Relaxed structures: Ni2GaAl

The crystal structure of Ni2GaAl was changed from Fm-3m to P63/mmc or P4/mmm. The composition was held, and the atoms and the lattice relaxed within each structure's symmetry.

Ni2GaAl (Fm-3m), relaxed in WC (GPAW):
{"group": "Fm-3m", "cell": {"a": 5.753}, "sites": [["Al", "4b", 0, 0, 0.5], ["Ga", "4a", 0, 0, 0], ["Ni", "8c", 0.25, 0.25, 0.25]]}

Ni2GaAl (Fm-3m), relaxed in MS-PBEl (VASP):
{"group": "Fm-3m", "cell": {"a": 5.745}, "sites": [["Al", "4b", 0, 0, 0.5], ["Ga", "4a", 0, 0, 0], ["Ni", "8c", 0.25, 0.25, 0.25]]}

Ni2GaAl (Fm-3m), relaxed in rSCAN (GPAW):
{"group": "Fm-3m", "cell": {"a": 5.74}, "sites": [["Al", "4b", 0, 0, 0.5], ["Ga", "4a", 0, 0, 0], ["Ni", "8c", 0.25, 0.25, 0.25]]}

Ni2GaAl (Fm-3m), relaxed in LDA (CP2K):
{"group": "Fm-3m", "cell": {"a": 5.668}, "sites": [["Al", "4b", 0, 0, 0.5], ["Ga", "4a", 0, 0, 0], ["Ni", "8c", 0.25, 0.25, 0.25]]}

Ni2GaAl (P63/mmc), relaxed in r2SCAN (our DFT code):
{"group": "P6_3/mmc", "cell": {"a": 3.965, "c": 7.439}, "sites": [["Al", "2c", "1/3", "2/3", 0.25], ["Ga", "2a", 0, 0, 0], ["Ni", "4f", "1/3", "2/3", 0.5857]]}

Ni2GaAl (P63/mmc), relaxed in PBEsol (our DFT code):
{"group": "P6_3/mmc", "cell": {"a": 3.961, "c": 7.421}, "sites": [["Al", "2c", "1/3", "2/3", 0.25], ["Ga", "2a", 0, 0, 0], ["Ni", "4f", "1/3", "2/3", 0.5857]]}

Ni2GaAl (P63/mmc), relaxed in WC (GPAW):
{"group": "P6_3/mmc", "cell": {"a": 3.977, "c": 7.437}, "sites": [["Al", "2c", "1/3", "2/3", 0.25], ["Ga", "2a", 0, 0, 0], ["Ni", "4f", "1/3", "2/3", 0.5859]]}

Ni2GaAl (P63/mmc), relaxed in rSCAN (GPAW):
{"group": "P6_3/mmc", "cell": {"a": 3.966, "c": 7.434}, "sites": [["Al", "2c", "1/3", "2/3", 0.25], ["Ga", "2a", 0, 0, 0], ["Ni", "4f", "1/3", "2/3", 0.5856]]}

Ni2GaAl (P4/mmm), relaxed in r2SCAN (our DFT code):
{"group": "P4/mmm", "cell": {"a": 2.891, "c": 5.658}, "sites": [["Al", "1d", 0.5, 0.5, 0.5], ["Ga", "1c", 0.5, 0.5, 0], ["Ni", "2g", 0, 0, 0.2507]]}

Ni2GaAl (P4/mmm), relaxed in PBEsol (our DFT code):
{"group": "P4/mmm", "cell": {"a": 2.885, "c": 5.663}, "sites": [["Al", "1d", 0.5, 0.5, 0.5], ["Ga", "1c", 0.5, 0.5, 0], ["Ni", "2g", 0, 0, 0.2503]]}

Ni2GaAl (P4/mmm), relaxed in WC (GPAW):
{"group": "P4/mmm", "cell": {"a": 2.886, "c": 5.719}, "sites": [["Al", "1d", 0.5, 0.5, 0.5], ["Ga", "1c", 0.5, 0.5, 0], ["Ni", "2g", 0, 0, 0.2514]]}

Ni2GaAl (P4/mmm), relaxed in MS-PBEl (VASP):
{"group": "P4/mmm", "cell": {"a": 2.901, "c": 5.643}, "sites": [["Al", "1d", 0.5, 0.5, 0.5], ["Ga", "1c", 0.5, 0.5, 0], ["Ni", "2g", 0, 0, 0.2506]]}

Ni2GaAl (P4/mmm), relaxed in rSCAN (GPAW):
{"group": "P4/mmm", "cell": {"a": 2.883, "c": 5.691}, "sites": [["Al", "1d", 0.5, 0.5, 0.5], ["Ga", "1c", 0.5, 0.5, 0], ["Ni", "2g", 0, 0, 0.2506]]}

Ni2GaAl (P4/mmm), relaxed in LDA (CP2K):
{"group": "P4/mmm", "cell": {"a": 2.852, "c": 5.603}, "sites": [["Al", "1d", 0.5, 0.5, 0.5], ["Ga", "1c", 0.5, 0.5, 0], ["Ni", "2g", 0, 0, 0.2515]]}
